Relaxed structures: Cs2SnBr6

In Cs2SnBr6, every Cs atom was replaced by K or Rb. Each began in the structure of Cs2SnBr6, and the atoms and the lattice relaxed within its symmetry.

Rb2SnBr6 (Fm-3m), held on the lattice of Cs2SnBr6, relaxed in PBEsol (VASP):
{"group": "Fm-3m", "cell": {"a": 10.807}, "sites": [["Br", "24e", 0, 0, 0.2428], ["Rb", "8c", 0.25, 0.25, 0.25], ["Sn", "4a", 0, 0, 0]]}

Rb2SnBr6 (Fm-3m), held on the lattice of Cs2SnBr6, relaxed in PBE (CP2K):
{"group": "Fm-3m", "cell": {"a": 11.24}, "sites": [["Br", "24e", 0, 0, 0.239], ["Rb", "8c", 0.25, 0.25, 0.25], ["Sn", "4a", 0, 0, 0]]}
